Relaxed structures: Ru3Ni

Films of Ru3Ni with (11-20) faces were cut to different thicknesses. Each has the bulk's composition, and bare surfaces. The in-plane lattice was held at the bulk's, and all atoms relaxed.

The (11-20) surface of Ru3Ni (P-6m2), 4.0 Å film, relaxed in r2SCAN:
12
Lattice="8.3101 0 0 0 4.6358 0 0 0 15.6657" pbc="T T F"
Ru 2.023 0.9 6.617
Ru 6.287 0.9 6.617
Ru 4.155 2.218 6.597
Ni 0 2.185 6.688
Ru 2.062 3.2 7.833
Ru 6.248 3.2 7.833
Ni 0 4.46 7.833
Ru 4.155 4.547 7.833
Ru 2.023 0.9 9.049
Ru 6.287 0.9 9.049
Ni 0 2.185 8.977
Ru 4.155 2.218 9.069

The (11-20) surface of Ru3Ni (P-6m2), 4.0 Å film, relaxed in PBEsol:
12
Lattice="8.288 0 0 0 4.6151 0 0 0 15.6657" pbc="T T F"
Ru 2.025 0.884 6.622
Ru 6.263 0.884 6.622
Ru 4.144 2.235 6.598
Ni 0 2.171 6.694
Ru 2.065 3.18 7.833
Ru 6.223 3.18 7.833
Ni 0 4.438 7.833
Ru 4.144 4.545 7.833
Ru 2.025 0.884 9.043
Ru 6.263 0.884 9.043
Ni 0 2.171 8.972
Ru 4.144 2.235 9.068

The (11-20) surface of Ru3Ni (P-6m2), 5.3 Å film, spin-polarized, relaxed in r2SCAN (doubtful):
16
Lattice="8.3101 0 0 0 4.6358 0 0 0 16.9985" pbc="T T F"
Ru 2.047 0.836 6.582
Ru 6.264 0.836 6.582
Ru 4.155 2.335 6.566
Ni 0 2.207 6.786
Ru 2.066 3.133 7.829
Ru 6.244 3.133 7.829
Ni 0 4.54 7.802
Ru 4.155 4.614 7.806
Ru 2.066 0.815 9.169
Ru 6.244 0.815 9.169
Ni 0 2.222 9.197
Ru 4.155 2.296 9.193
Ni 0 4.525 10.213
Ru 4.155 0.017 10.432
Ru 2.047 3.154 10.417
Ru 6.264 3.154 10.417

The (11-20) surface of Ru3Ni (P-6m2), 5.3 Å film, spin-polarized, relaxed in PBEsol:
16
Lattice="8.288 0 0 0 4.6151 0 0 0 16.9985" pbc="T T F"
Ru 2.054 0.848 6.611
Ru 6.234 0.848 6.611
Ru 4.144 2.294 6.591
Ni 0 2.188 6.794
Ru 2.061 3.135 7.838
Ru 6.227 3.135 7.838
Ni 0 4.505 7.809
Ru 4.144 4.585 7.818
Ru 2.061 0.828 9.16
Ru 6.227 0.828 9.16
Ni 0 2.197 9.189
Ru 4.144 2.277 9.181
Ni 0 4.495 10.205
Ru 2.054 3.155 10.387
Ru 6.234 3.155 10.387
Ru 4.144 4.602 10.407

The (11-20) surface of Ru3Ni (P-6m2), 6.7 Å film, relaxed in r2SCAN:
20
Lattice="8.3101 0 0 0 4.6358 0 0 0 18.3313" pbc="T T F"
Ru 4.155 2.35 6.542
Ru 2.057 0.846 6.599
Ru 6.254 0.846 6.599
Ni 0 2.161 6.81
Ru 2.077 3.159 7.803
Ru 6.233 3.159 7.803
Ru 4.155 4.629 7.808
Ni 0 4.498 7.881
Ru 2.082 0.785 9.166
Ru 6.228 0.785 9.166
Ni 0 2.246 9.166
Ru 4.155 2.34 9.166
Ru 2.077 3.159 10.529
Ru 6.233 3.159 10.529
Ni 0 4.498 10.451
Ru 4.155 4.629 10.523
Ni 0 2.161 11.521
Ru 2.057 0.846 11.732
Ru 6.254 0.846 11.732
Ru 4.155 2.35 11.789

The (11-20) surface of Ru3Ni (P-6m2), 6.7 Å film, relaxed in PBEsol:
20
Lattice="8.288 0 0 0 4.6151 0 0 0 18.3313" pbc="T T F"
Ru 2.051 0.833 6.611
Ru 6.237 0.833 6.611
Ru 4.144 2.337 6.556
Ni 0 2.164 6.805
Ru 2.07 3.139 7.815
Ru 6.218 3.139 7.815
Ru 4.144 4.61 7.813
Ni 0 4.491 7.881
Ru 2.073 0.78 9.166
Ru 6.215 0.78 9.166
Ni 0 2.249 9.166
Ru 4.144 2.327 9.166
Ru 2.07 3.139 10.516
Ru 6.218 3.139 10.516
Ni 0 4.491 10.45
Ru 4.144 4.61 10.518
Ni 0 2.164 11.526
Ru 2.051 0.833 11.72
Ru 6.237 0.833 11.72
Ru 4.144 2.337 11.775

The (11-20) surface of Ru3Ni (P-6m2), 8.0 Å film, relaxed in r2SCAN:
24
Lattice="8.3101 0 0 0 4.6358 0 0 0 19.6642" pbc="T T F"
Ru 4.155 2.362 6.523
Ru 2.069 0.826 6.583
Ru 6.241 0.826 6.583
Ni 0 2.134 6.9
Ru 2.086 3.149 7.809
Ru 6.224 3.149 7.809
Ru 4.155 4.632 7.813
Ni 0 4.486 7.89
Ru 2.073 0.81 9.14
Ru 6.237 0.81 9.14
Ru 4.155 2.35 9.142
Ni 0 2.283 9.25
Ni 0 4.6 10.414
Ru 4.155 0.032 10.523
Ru 2.073 3.128 10.524
Ru 6.237 3.128 10.524
Ni 0 2.168 11.774
Ru 2.086 0.831 11.855
Ru 6.224 0.831 11.855
Ru 4.155 2.314 11.851
Ni 0 4.452 12.764
Ru 4.155 0.044 13.141
Ru 2.069 3.144 13.081
Ru 6.241 3.144 13.081

The (11-20) surface of Ru3Ni (P-6m2), 8.0 Å film, relaxed in PBEsol:
24
Lattice="8.288 0 0 0 4.6151 0 0 0 19.6642" pbc="T T F"
Ru 4.144 2.348 6.543
Ru 2.064 0.814 6.597
Ru 6.224 0.814 6.597
Ni 0 2.14 6.891
Ru 2.078 3.13 7.825
Ru 6.21 3.13 7.825
Ru 4.144 4.612 7.823
Ni 0 4.481 7.891
Ru 2.067 0.803 9.145
Ru 6.221 0.803 9.145
Ru 4.144 2.335 9.148
Ni 0 2.279 9.248
Ni 0 4.587 10.417
Ru 4.144 0.028 10.516
Ru 2.067 3.111 10.519
Ru 6.221 3.111 10.519
Ru 2.078 0.822 11.839
Ru 6.21 0.822 11.839
Ni 0 2.174 11.774
Ru 4.144 2.304 11.841
Ni 0 4.448 12.773
Ru 4.144 0.04 13.122
Ru 2.064 3.122 13.067
Ru 6.224 3.122 13.067
